Computed properties of BaCu2SnGe (I4mm)

BaCu2SnGe was modelled from BaAg2Sn2 (I4/mmm) by replacing 50% of the Sn by Ge in an ordered pattern, then replacing Ag by Cu.

How was it computed?
We optimised the atoms and lattice with plane-wave r2SCAN in our DFT code, keeping the symmetry. For comparison we relaxed it with PBEsol (our DFT code), the machine-learned potential PET-OMAD-S and the hybrid HSEsol (our DFT code).

Computing times, on virtual CPUs of a shared AMD EPYC server
Method | k-points | One run
r2SCAN (our DFT code) | 10×10×10 | 3.7 min on 1 CPU
r2SCAN (VASP) | 10×10×10 | not given
PBEsol (our DFT code) | 10×10×10 | 1.9 min on 1 CPU
r2SCAN+SOC (our DFT code) | 10×10×10 | 2.9 min on 2 CPUs
HSE06 (our DFT code) | 8×8×8 | 2.2 min on 8 CPUs
HSEsol (our DFT code) | 8×8×8 | 2.7 min on 6 CPUs
PET-OMAD-S | n/a | under 1 s on 1 CPU
One run is the wall time to compute the 5-atom cell from scratch, at fixed geometry with those k-points, plus any analysis of its bands, orbitals and charges, which differs between methods.

HSEsol tends to make a metal's bands too wide and its moments too large, so a GGA is often nearer to measurement. HSEsol is HSE06's screened hybrid on PBEsol in place of PBE. The density of states is a broadened average over interpolated bands, and can be 20% or more from the value at the Fermi level itself.

Where are the atoms?
The crystal is tetragonal (I4mm). Its primitive cell in fractional coordinates:
a, b, c = 6.284, 6.283, 4.5 Å; α, β, γ = 69.02°, 69.01°, 41.97°
Cu 0.2424 0.2424 0.2576
Cu 0.7424 0.7424 0.7576
Ge 0.6402 0.6402 0.3598
Sn 0.3689 0.3689 0.6311
Ba 0.0061 0.0061 0.9939

What does the calculation predict?
Property | r2SCAN | PBEsol | PET-OMAD-S | HSEsol
Formation energy (eV/atom) | −0.342 | −0.350 | −0.339 | n/a
Volume per atom (Å³) | 21.95 | 21.20 | 21.32 | 21.34
Density of states at E_F (states/eV per atom) | 0.38 | 0.40 | n/a | 0.32
Highest phonon at Γ (cm⁻¹) | n/a | 191 | 188 | n/a

It has no band gap in r2SCAN. It has none in HSE06 or HSEsol either.

What is known of its stability?
At 0 K, PBEsol finds a vibration that is very soft or unstable.